Crystal record: ZrCr5Ga2 (P-4m2)

This crystal was built from TiCr5Ga2 (P-4m2) by replacing Ti by Zr.

We optimised the atoms and lattice with plane-wave r2SCAN in our DFT code, keeping the symmetry. For comparison we relaxed it with the hybrid HSE06 (our DFT code), PBEsol (our DFT code) and the machine-learned potential MACE-MPA-0.

Computing times, on virtual CPUs of a shared Intel Xeon server
Method | k-points | One run
r2SCAN (our DFT code) | 8×8×8 | 3.2 min on 1 CPU
PBEsol (our DFT code) | 8×8×8 | 2.2 min on 1 CPU
SCAN (VASP) | 8×8×8 | not given
HSE06 (our DFT code) | 7×7×7 | 98 s on 8 CPUs
MACE-MPA-0 | n/a | under 1 s on 1 CPU
One run is the wall time to compute the 8-atom cell from scratch, at fixed geometry with those k-points, plus any analysis of its bands, orbitals and charges, which differs between methods.

The properties listed below are for a state with no moment on Cr. HSE06 tends to make a metal's bands too wide and its moments too large, so a GGA is often nearer to measurement. The density of states is a broadened average over interpolated bands, and can be 20% or more from the value at the Fermi level itself.

The crystal is tetragonal (P-4m2). Its primitive cell in extended XYZ format, in Å:
8
Lattice="4.7785 0 0 0 4.7785 0 0 0 4.6619" pbc="T T T"
Zr 0 0 0
Cr 0 0 2.331
Cr 2.389 1.322 1.144
Cr 1.322 2.389 3.518
Cr 2.389 3.457 1.144
Cr 3.457 2.389 3.518
Ga 2.389 0 3.378
Ga 0 2.389 1.284

At 0 K, r2SCAN finds no imaginary vibration at the zone centre. In r2SCAN it is unstable against its elements.

Formation energy (eV/atom): r2SCAN gives 0.222, HSE06 gives 0.755, PBEsol gives 0.028, MACE-MPA-0 gives 0.017
Volume per atom (Å³): r2SCAN gives 13.31, HSE06 gives 13.30, PBEsol gives 13.05, MACE-MPA-0 gives 13.70
Bulk modulus (GPa): PBEsol gives 181, MACE-MPA-0 gives 169
Density of states at E_F (states/eV per atom): r2SCAN gives 0.79, HSE06 gives 0.49, PBEsol gives 0.90
Shear modulus (GPa): PBEsol gives 93, MACE-MPA-0 gives 89
Debye temperature from elasticity (K): PBEsol gives 486, MACE-MPA-0 gives 479
Highest phonon at Γ (cm⁻¹): r2SCAN gives 334, HSE06 gives 365, PBEsol gives 330, MACE-MPA-0 gives 246

It has no band gap in r2SCAN, and the states at the Fermi level are mainly Cr d. It has none in HSE06 either.